Relaxed structures: Zr4C3N

One point defect at a time was put into Zr4C3N: N vacancy; C-on-N antisite; Zr vacancy (next to 4 C and 2 N). The perfect cell has 32 atoms. Its lattice was held, and the atoms relaxed.

A neutral N vacancy in Zr4C3N (Pm-3m), 32-atom cell, relaxed in PBEsol:
{"group": "Im-3m", "cell": {"a": 9.282}, "sites": [["C", "24h", 0, 0.2492, 0.2492], ["N", "6b", 0, 0, 0.5], ["Zr", "8c", 0.25, 0.25, 0.25], ["Zr", "12d", 0, 0.25, 0.5], ["Zr", "12e", 0, 0, 0.2597]]}

A neutral C-on-N antisite in Zr4C3N (Pm-3m), 32-atom cell, relaxed in PBEsol:
{"group": "Im-3m", "cell": {"a": 9.282}, "sites": [["C", "2a", 0, 0, 0], ["C", "24h", 0, 0.2506, 0.2506], ["N", "6b", 0, 0, 0.5], ["Zr", "8c", 0.25, 0.25, 0.25], ["Zr", "12d", 0, 0.25, 0.5], ["Zr", "12e", 0, 0, 0.2497]]}
